MgZnIn4O8 (Amm2)

This crystal was derived from MgAl2O4 (Cmcm) by replacing 50% of the Mg by Zn in an ordered pattern, then replacing Al by In.

Method
Structure relaxed by r2SCAN in the program VASP. Also run on that structure: the hybrid HSE06 (VASP). Relaxed separately: PBEsol (VASP).

Computing times, on virtual CPUs of a shared Intel Xeon server
Method | k-points | One run
r2SCAN (VASP) | 9×9×3 | 4 min on 12 CPUs
PBEsol (VASP) | 9×9×3 | 4.9 min on 2 CPUs
mBJ (VASP) | 9×9×3 | 6.3 min on 2 CPUs
HSE06 (VASP) | 5×5×2 | 32 min on 16 CPUs
One run is the wall time to compute the 14-atom cell from scratch, at fixed geometry with those k-points, plus any analysis of its bands, orbitals and charges, which differs between methods.

A machine-learned potential finds that this structure, once disturbed, distorts and gains at least 47 meV per atom. Optical values are for the mean permittivity over polarisations, from direct transitions, broadened by 0.1 eV or more, and lack excitons, local fields and phonons. They have a k-mesh of their own (16×16×6), which can leave them a few per cent off. For HSE06 they come from the transitions of r2SCAN, all moved by the difference between the direct gaps, which can jump by a few tenths of an eV where that gap changes its k-point or its bands. The onset of absorption is not the band gap. In tests on known crystals, it was typically 23% too low in PBEsol and 8% too low in r2SCAN, but 9% too high with the hybrid HSE06. In tests on transparent crystals, the index at 589 nm was typically 11% too high in PBEsol and 6% too high in r2SCAN, and 3 or 4% off with the hybrid HSE06.

Structure
The crystal is orthorhombic (Amm2). Its primitive cell in POSCAR format:
MgZnIn4O8
1.0
1.5392 -5.1586 0
1.5392 5.1586 0
0 0 10.3279
O Zn Mg In
8 1 1 4
Direct
0.002 0.998 0.9967
0.002 0.998 0.5033
0.5206 0.4794 0.25
0.4776 0.5224 0.75
0.7236 0.2764 0.6192
0.276 0.724 0.3822
0.276 0.724 0.1178
0.7236 0.2764 0.8808
0.8882 0.1118 0.25
0.1104 0.8896 0.75
0.6321 0.3679 0.0755
0.3678 0.6322 0.9231
0.3678 0.6322 0.5769
0.6321 0.3679 0.4245

Properties
Band gap (eV): r2SCAN gives 1.65, HSE06 gives 2.54, PBEsol gives 0.98
Formation energy (eV/atom): r2SCAN gives −1.860, PBEsol gives −1.677
Volume per atom (Å³): r2SCAN gives 11.72, PBEsol gives 11.68
Onset of strong absorption (10 per μm), in eV: r2SCAN gives 3.38, HSE06 gives 3.96, PBEsol gives 2.84
Reflectance at 589 nm (%): r2SCAN gives 14.6, HSE06 gives 11.9, PBEsol gives 17.6

In r2SCAN the gap is indirect; the valence edge is mainly O p; the conduction edge is mainly In s and O s.

Stability
At 0 K, the machine-learned potential MACE-MPA-0+D3(BJ) finds it unstable, with imaginary vibration at the zone centre (down to 63i cm⁻¹).